Computed properties of Ca6CoPdTi2O12 (R32)

This crystal was modelled from Ca3NiTiO6 (R-3c) by replacing 50% of the Ni by Co in an ordered pattern, then replacing Ni by Pd.

The geometry is from PBEsol (Quantum ESPRESSO, 45 Ry cutoff) under symmetry constraints. Values from the machine-learned potential SevenNet-l3i5 follow a separate relaxation.

Computing times, on virtual CPUs of a shared server
Method | k-points | One run
PBEsol (Quantum ESPRESSO) | 5×5×5 | 3.6 min on 16 CPUs
SevenNet-l3i5 | n/a | 1.4 s on 1 CPU
One run is the wall time to compute the 22-atom cell from scratch, at fixed geometry with those k-points, plus any analysis of its bands, orbitals and charges, which differs between methods.

A machine-learned potential finds that this structure, once disturbed, distorts and gains at least 28 meV per atom. The density of states is a broadened average over interpolated bands, and can be 20% or more from the value at the Fermi level itself. PBEsol often misses the gap of magnetic compounds like this one. The spins were started parallel, and another order may lie lower. A review of the runs doubts the spin moment per atom, volume per atom, formation energy and density of states from PBEsol (Quantum ESPRESSO), as a missing or small moment may come from starting with too little spin, or none.

data_Ca6CoPdTi2O12
_symmetry_space_group_name_H-M 'R32'
_symmetry_Int_Tables_number 155
_cell_length_a 9.191
_cell_length_b 9.191
_cell_length_c 10.748
_cell_angle_alpha 90
_cell_angle_beta 90
_cell_angle_gamma 120
loop_
_atom_site_label
_atom_site_fract_x
_atom_site_fract_y
_atom_site_fract_z
O1 0.1594 0.187 0.1527
O2 0.1805 0.0266 0.3667
Ca1 0 0.6471 0
Ca2 0 0.3583 0.5
Ti1 0 0 0.2545
Co1 0 0 0.5
Pd1 0 0 0

At 0 K, SevenNet-l3i5 finds it unstable, with imaginary vibration at the zone centre (down to 126i cm⁻¹).

Property | Method and value
Formation energy (eV/atom) | PBEsol gives −2.607
Spin moment per atom (μB) | PBEsol gives 0.16
Volume per atom (Å³) | PBEsol gives 11.91, SevenNet-l3i5 gives 12.60
Density of states within 0.4 eV of E_F (states/eV per atom) | PBEsol gives 0.38

It has no band gap in PBEsol, and the states at the Fermi level are mainly Pd d, O p and Co d.